Relaxed structures: BP

Films of BP with (11-20) faces were cut to different thicknesses. Each has the bulk's composition, and bare surfaces. The in-plane lattice was held at the bulk's, and all atoms relaxed.

The (11-20) surface of BP (R-3m), 4.8 Å film, relaxed in PBE:
12
Lattice="5.5797 0 0 -1.859 5.2595 0 0 0 16.2207" pbc="T T F"
P 3.578 2.33 6.375
P 0.143 2.93 6.375
B 3.473 0.47 6.807
B 0.248 4.789 6.807
P 0.997 0.421 8.11
B 1.033 2.408 8.11
B 2.688 2.851 8.11
P 2.724 4.838 8.11
B 3.473 0.47 9.413
B 0.248 4.789 9.413
P 3.578 2.33 9.845
P 0.143 2.93 9.845

The (11-20) surface of BP (R-3m), 6.4 Å film, relaxed in PBE:
16
Lattice="5.5797 0 0 -1.859 5.2595 0 0 0 17.831" pbc="T T F"
P 3.575 2.311 6.329
P 0.145 2.949 6.329
B 3.475 0.467 6.843
B 0.245 4.792 6.843
B 1.028 2.383 8.05
B 2.692 2.876 8.05
P 1.015 0.408 8.146
P 2.705 4.852 8.146
P 3.635 2.222 9.685
P 0.086 3.037 9.685
B 3.622 0.246 9.781
B 0.099 5.013 9.781
B 1.175 2.163 10.988
B 2.546 3.097 10.988
P 1.075 0.319 11.502
P 2.646 4.941 11.502

The (11-20) surface of BP (R-3m), 8.1 Å film, relaxed in PBE:
20
Lattice="5.5797 0 0 -1.859 5.2595 0 0 0 19.4413" pbc="T T F"
P 3.572 2.321 6.329
P 0.149 2.938 6.329
B 3.467 0.477 6.817
B 0.253 4.782 6.817
P 1.015 0.413 8.113
B 1.024 2.389 8.085
B 2.697 2.871 8.085
P 2.705 4.846 8.113
B 3.621 0.284 9.721
P 3.607 2.256 9.721
P 0.114 3.004 9.721
B 0.1 4.975 9.721
P 1.015 0.413 11.328
P 2.705 4.846 11.328
B 1.024 2.389 11.357
B 2.697 2.871 11.357
B 3.467 0.477 12.625
B 0.253 4.782 12.625
P 3.572 2.321 13.112
P 0.149 2.938 13.112

The (11-20) surface of BP (R-3m), 9.7 Å film, relaxed in PBE:
24
Lattice="5.5797 0 0 -1.859 5.2595 0 0 0 21.0517" pbc="T T F"
P 3.573 2.319 6.325
P 0.147 2.941 6.325
B 3.468 0.475 6.825
B 0.252 4.785 6.825
P 1.018 0.408 8.128
B 1.026 2.383 8.072
B 2.694 2.876 8.072
P 2.703 4.851 8.128
B 3.625 0.284 9.749
P 3.608 2.251 9.693
P 0.113 3.009 9.693
B 0.096 4.975 9.749
B 1.026 2.346 11.303
B 2.695 2.914 11.303
P 1.042 0.379 11.359
P 2.678 4.881 11.359
P 3.633 2.222 12.924
P 0.088 3.038 12.924
B 3.624 0.247 12.98
B 0.097 5.013 12.98
B 1.182 2.155 14.227
B 2.539 3.104 14.227
P 1.077 0.311 14.727
P 2.644 4.948 14.727
